Relaxed structures: InAl5SbAs5

In InAl5SbAs5, a fraction x of the In atoms was replaced by Ga. Every composition used one cell of 24 atoms with 2 of these sites, and the atoms and the lattice relaxed.

InGaAl10Sb2As10 (Fmm2), relaxed in PBEsol (VASP):
{"group": "Fmm2", "cell": {"a": 8.192, "b": 8.203, "c": 34.652}, "sites": [["Al", "4a", 0, 0, 0.168], ["Al", "4a", 0, 0, 0.3285], ["Al", "4a", 0, 0, 0.6692], ["Al", "4a", 0, 0, 0.8296], ["Al", "8b", 0.25, 0.25, 0.0883], ["Al", "8b", 0.25, 0.25, 0.2488], ["Al", "8b", 0.25, 0.25, 0.4096], ["As", "8c", 0, 0.2387, 0.0486], ["As", "8c", 0, 0.2477, 0.3692], ["As", "8c", 0, 0.2486, 0.2087], ["As", "8d", 0.2474, 0, 0.6284], ["As", "8d", 0.2488, 0, 0.7889], ["Ga", "4a", 0, 0, 0.0057], ["In", "4a", 0, 0, 0.5055], ["Sb", "8d", 0.2391, 0, 0.9563]]}

GaAl5SbAs5 (Pmm2), relaxed in r2SCAN (VASP):
{"group": "Pmm2", "cell": {"a": 4.073, "b": 4.073, "c": 17.244}, "sites": [["Al", "1a", 0, 0, 0.3402], ["Al", "1a", 0, 0, 0.6646], ["Al", "1d", 0.5, 0.5, 0.1776], ["Al", "1d", 0.5, 0.5, 0.5024], ["Al", "1d", 0.5, 0.5, 0.8268], ["As", "1b", 0, 0.5, 0.2589], ["As", "1b", 0, 0.5, 0.5834], ["As", "1b", 0, 0.5, 0.9075], ["As", "1c", 0.5, 0, 0.4212], ["As", "1c", 0.5, 0, 0.7457], ["Ga", "1a", 0, 0, 0.9891], ["Sb", "1c", 0.5, 0, 0.0825]]}

GaAl5SbAs5 (Pmm2), relaxed in PBEsol (VASP):
{"group": "Pmm2", "cell": {"a": 4.074, "b": 4.074, "c": 17.238}, "sites": [["Al", "1a", 0, 0, 0.3353], ["Al", "1a", 0, 0, 0.66], ["Al", "1d", 0.5, 0.5, 0.1729], ["Al", "1d", 0.5, 0.5, 0.4976], ["Al", "1d", 0.5, 0.5, 0.8227], ["As", "1b", 0, 0.5, 0.2541], ["As", "1b", 0, 0.5, 0.5789], ["As", "1c", 0.5, 0, 0.0921], ["As", "1c", 0.5, 0, 0.4165], ["As", "1c", 0.5, 0, 0.7413], ["Ga", "1a", 0, 0, 0.0109], ["Sb", "1b", 0, 0.5, 0.9178]]}
